Relaxed structures: Ni3TeO6

In Ni3TeO6, one O atom in 24 (site 2 of 2) was replaced by N or Cl. All runs used one cell of 40 atoms, in which the atoms and the lattice relaxed.

N substituting for O (site 2 of 2) in Ni3TeO6 (R3), 1 in 24, spin-polarized, not the ground state, relaxed in PBEsol:
40
Lattice="5.0827 -2.9338 4.5684 -0.0084 -5.8518 -4.549 5.0769 2.9401 -4.5578" pbc="T T T"
Ni 5.061 -2.908 -8.934
Ni 2.528 -4.375 -6.711
Ni 7.603 -4.389 -6.699
Ni 5.084 0.022 -6.714
Ni 5.07 -2.92 -6.153
O 4.052 -4.392 -5.271
O 6.841 -3.068 -5.26
O 4.325 -1.315 -5.258
Ni 5.05 -5.904 -4.42
Ni 2.532 -1.461 -4.373
Ni 7.619 -1.453 -4.38
Te 2.536 -4.391 -3.957
Te 5.075 0.005 -3.956
Te 7.589 -4.377 -3.941
O 3.51 -5.826 -3.029
O 8.577 -5.782 -2.995
O 0.828 -4.529 -3.003
O 5.86 -4.48 -3.014
O 3.277 -2.842 -3.018
O 8.352 -2.835 -3.004
O 6.05 -1.416 -3.005
O 3.358 -0.127 -3.024
O 5.805 1.557 -3.007
Ni 5.063 -2.87 -2.067
Ni 5.065 -5.854 -1.605
Ni 7.622 -1.472 -1.588
Ni 2.614 -1.454 -1.542
N 4.359 -1.602 -0.781
O 4.045 -7.308 -0.684
O 6.841 -6.009 -0.683
O 4.327 -4.248 -0.716
O 1.532 -2.911 -0.688
O 6.619 -2.93 -0.686
O 9.392 -1.614 -0.688
O 1.783 0.144 -0.705
O 6.865 0.144 -0.693
Te 5.068 -2.919 0.626
O 6.048 -4.323 1.557
O 3.353 -3.097 1.586
O 5.824 -1.348 1.563

Cl substituting for O (site 2 of 2) in Ni3TeO6 (R3), 1 in 24, spin-polarized, not the ground state, relaxed in PBEsol:
40
Lattice="5.2102 -2.9759 4.6674 -0.0305 -5.9152 -4.6098 5.0908 2.9421 -4.5559" pbc="T T T"
Ni 5.064 -2.98 -8.983
Ni 2.503 -4.397 -6.781
Ni 7.657 -4.47 -6.704
Ni 5.037 -0.112 -6.719
Ni 5.119 -2.991 -6.167
O 4.345 -1.373 -5.28
O 4.098 -4.413 -5.244
O 6.924 -3.145 -5.227
Ni 2.552 -1.51 -4.482
Ni 7.688 -1.479 -4.354
Ni 5.203 -5.8 -4.231
Te 2.55 -4.452 -3.988
Te 5.094 -0.019 -3.96
Te 7.754 -4.442 -3.928
O 3.291 -0.111 -3.109
O 8.717 -5.867 -2.958
O 3.534 -5.834 -2.988
O 0.823 -4.626 -3.04
O 3.284 -2.905 -3.04
O 8.46 -2.899 -2.953
O 6.114 -1.453 -3.028
O 5.852 1.523 -2.981
O 6.053 -4.601 -2.917
Ni 5.181 -3.039 -2.152
Ni 2.338 -1.455 -1.742
Ni 5.187 -5.934 -1.518
Ni 7.718 -1.511 -1.534
Cl 4.269 -1.405 -0.85
O 4.166 -7.398 -0.667
O 1.518 -2.973 -0.706
O 6.705 -2.973 -0.66
O 1.762 0.169 -0.722
O 6.978 -6.107 -0.634
O 4.425 -4.305 -0.638
O 9.526 -1.68 -0.612
O 6.991 0.138 -0.59
Te 5.236 -3.076 0.787
O 6.136 -4.575 1.606
O 3.4 -3.138 1.645
O 5.937 -1.357 1.694
